Relaxed structures: Hf2Se3S3

Sheets with different numbers of (001) layers were taken from layered Hf2Se3S3, stacked as in the bulk. Indices refer to the conventional cell of the ordered crystal (Pm). Each sheet stands free in vacuum, and its atoms and in-plane lattice relaxed.

Hf2Se3S3 (Pm), relaxed in PBE+D3(BJ):
{"group": "Pm", "cell": {"a": 5.2, "b": 3.644, "c": 9.106, "beta": 97.25}, "sites": [["Hf", "1a", 0.7122, 0, 0.3404], ["Hf", "1b", 0.281, 0.5, 0.6573], ["S", "1b", 0.4711, 0.5, 0.1722], ["S", "1b", 0.7587, 0.5, 0.5481], ["S", "1b", 0.8734, 0.5, 0.1691], ["Se", "1a", 0.1066, 0, 0.8479], ["Se", "1a", 0.2332, 0, 0.4397], ["Se", "1a", 0.5638, 0, 0.8253]]}

A sheet of Hf2Se3S3 (Pm), 1 layer, relaxed in PBE+D3(BJ):
8
Lattice="3.6467 0 0 0 5.2163 0 0 0 19.13" pbc="T T F"
Se 0 0.732 6.489
Se 0 3.134 6.697
Hf 1.823 1.859 8.222
S 1.823 4.476 9.208
Se 0 1.861 10.184
Hf 0 4.473 11.086
S 1.823 0.304 12.625
S 1.823 3.421 12.622

A sheet of Hf2Se3S3 (Pm), 2 layers, relaxed in PBE+D3(BJ):
16
Lattice="3.646 0 0 0 5.2073 0 0 0 28.1606" pbc="T T F"
Se 0 0.737 6.482
Se 0 3.14 6.697
Hf 1.823 1.862 8.218
S 1.823 4.476 9.203
Se 0 1.864 10.181
Hf 0 4.472 11.081
S 1.823 0.3 12.625
S 1.823 3.412 12.598
Se 0 1.874 15.535
Se 0 4.278 15.735
Hf 1.823 3.002 17.257
S 1.823 0.407 18.242
Se 0 3.004 19.219
Hf 0 0.404 20.122
S 1.823 1.451 21.66
S 1.823 4.559 21.657

A sheet of Hf2Se3S3 (Pm), 3 layers, relaxed in PBE+D3(BJ):
24
Lattice="3.646 0 0 0 5.2035 0 0 0 37.1912" pbc="T T F"
Se 0 0.734 6.482
Se 0 3.14 6.699
Hf 1.823 1.86 8.219
S 1.823 4.472 9.205
Se 0 1.862 10.182
Hf 0 4.468 11.083
S 1.823 0.3 12.627
S 1.823 3.408 12.6
Se 0 1.878 15.532
Se 0 4.283 15.733
Hf 1.823 3.007 17.254
S 1.823 0.415 18.236
Se 0 3.008 19.216
Hf 0 0.411 20.115
S 1.823 4.554 21.631
S 1.823 1.446 21.659
Se 0 3.022 24.563
Se 0 0.224 24.765
Hf 1.823 4.151 26.285
S 1.823 1.557 27.272
Se 0 4.152 28.248
Hf 0 1.554 29.152
S 1.823 0.502 30.687
S 1.823 2.601 30.69
